CsRbIn2As2O (Cm)

This crystal was built from Cs2In2As2O (C2/m) by replacing 50% of the Cs by Rb in an ordered pattern.

The geometry is from r2SCAN (VASP, 520 eV cutoff) under symmetry constraints. Single-point runs followed with the hybrid HSE06 (VASP). Values from PBEsol (VASP) and the machine-learned potential MACE-MPA-0 follow a separate relaxation.

Computing times, on virtual CPUs of a shared Intel Xeon server
Method | k-points | One run
r2SCAN (VASP) | 6×6×4 | 3.1 min on 8 CPUs
PBEsol (VASP) | 6×6×4 | 2.9 min on 2 CPUs
rSCAN (VASP) | 6×6×4 | 10 min on 2 CPUs
HSE06 (VASP) | 4×4×2 | 4 min on 16 CPUs
HSEsol (VASP) | 4×4×2 | 5.8 min on 16 CPUs
MACE-MPA-0 | n/a | under 1 s on 1 CPU
One run is the wall time to compute the 7-atom cell from scratch, at fixed geometry with those k-points, plus any analysis of its bands, orbitals and charges, which differs between methods.

data_CsRbIn2As2O
_symmetry_space_group_name_H-M 'Cm'
_symmetry_Int_Tables_number 8
_cell_length_a 13.15
_cell_length_b 4.337
_cell_length_c 8.326
_cell_angle_alpha 90
_cell_angle_beta 120.83
_cell_angle_gamma 90
loop_
_atom_site_label
_atom_site_fract_x
_atom_site_fract_y
_atom_site_fract_z
O1 0.9971 0 0.9846
As1 0.1972 0 0.7526
As2 0.803 0 0.2476
In1 0.176 0 0.0633
In2 0.824 0 0.9345
Rb1 0.4465 0 0.6957
Cs1 0.5562 0 0.3218

In has 3 As at 2.68 to 2.76 and 1 O at 2.09 Å.

Band gap (eV): r2SCAN gives 1.31, HSE06 gives 1.62, PBEsol gives 0.88
Formation energy (eV/atom): r2SCAN gives −0.932, PBEsol gives −0.760, MACE-MPA-0 gives −0.761
Volume per atom (Å³): r2SCAN gives 29.13, PBEsol gives 28.22, MACE-MPA-0 gives 29.59
Bulk modulus (GPa): r2SCAN gives 27, PBEsol gives 27, MACE-MPA-0 gives 23
Shear modulus (GPa): r2SCAN gives 17, PBEsol gives 17, MACE-MPA-0 gives 13
Debye temperature from elasticity (K): r2SCAN gives 200, PBEsol gives 196, MACE-MPA-0 gives 176

In r2SCAN the gap is direct; the valence edge is mainly As p.

At 0 K, MACE-MPA-0 finds no imaginary vibration in a supercell of 56 atoms.